Relaxed structures: WMo3Se7Te

In WMo3Se7Te, one Se atom in 14 (site 1 of 7) was replaced by S or As. All runs used one cell of 24 atoms, in which the atoms and the lattice relaxed.

WMo3Se7Te (P1), relaxed in PBE+D3(BJ) (VASP):
24
Lattice="-1.1892 -3.3054 5.5968 -1.1892 3.3054 5.5968 -12.0289 1.6528 -5.4797" pbc="T T T"
Te -11.052 1.653 -3.328
W -9.593 1.653 -1.044
Se -11.432 0 -0.478
Se -11.432 3.306 -0.478
Se -5.019 1.652 -0.089
Se -8.14 0 0.216
Mo -3.585 0 1.192
Mo -10.177 0 1.72
Mo -10.177 3.306 1.72
Te -12.241 1.653 2.269
Se -5.618 0 2.705
Se -5.618 3.305 2.705
Se -8.771 -1.652 3.016
Se -8.771 1.653 3.016
Se -2.354 0 3.409
Mo -4.186 -1.653 3.983
Mo -4.186 1.652 3.983
W -10.782 1.653 4.553
Se -6.208 1.652 5.508
Se -9.329 0 5.813
Se -2.951 -1.653 6.19
Se -2.951 1.652 6.19
Mo -4.774 0 6.788
Se -3.543 0 9.006

S substituting for Se (site 1 of 7) in WMo3Se7Te (P1), 1 in 14, relaxed in PBE+D3(BJ) (VASP):
24
Lattice="-1.1898 -3.2966 5.5808 -1.1897 3.2966 5.5808 -12.0061 1.648 -5.458" pbc="T T T"
Te -11.034 1.648 -3.317
W -9.571 1.647 -1.037
Se -11.414 0 -0.474
Se -11.412 3.297 -0.473
Se -5.033 1.647 -0.094
Se -8.116 0 0.229
Mo -3.602 0 1.206
Mo -10.16 0.001 1.72
Mo -10.157 3.296 1.723
Te -12.226 1.649 2.265
S -5.473 0 2.726
Se -5.633 3.296 2.694
Se -8.745 -1.645 3.013
Se -8.745 1.645 3.014
Se -2.335 0 3.406
Mo -4.198 -1.63 3.959
Mo -4.198 1.629 3.959
W -10.76 1.65 4.544
Se -6.223 1.649 5.487
Se -9.309 0 5.804
Se -2.968 -1.651 6.17
Se -2.968 1.65 6.17
Mo -4.788 0 6.767
Se -3.56 -0.001 8.982

As substituting for Se (site 1 of 7) in WMo3Se7Te (P1), 1 in 14, relaxed in PBE+D3(BJ) (VASP):
24
Lattice="-1.1931 -3.3148 5.6128 -1.1933 3.3147 5.6127 -11.8182 1.6578 -5.442" pbc="T T T"
Te -10.868 1.656 -3.29
W -9.404 1.656 -1.001
Se -11.248 0.001 -0.435
Se -11.242 3.316 -0.43
Se -4.976 1.653 -0.079
Se -7.967 0.001 0.273
Mo -3.564 0 1.203
Mo -10.002 0.001 1.768
Mo -9.99 3.316 1.774
Te -12.06 1.66 2.323
As -5.589 -0.001 2.724
Se -5.58 3.314 2.73
Se -8.598 -1.645 3.061
Se -8.598 1.647 3.061
Se -2.343 -0.001 3.422
Mo -4.165 -1.657 4.001
Mo -4.165 1.656 4.001
W -10.597 1.661 4.612
Se -6.169 1.66 5.534
Se -9.162 0.001 5.872
Se -2.939 -1.649 6.219
Se -2.939 1.648 6.218
Mo -4.764 -0.001 6.814
Se -3.527 -0.001 9.027
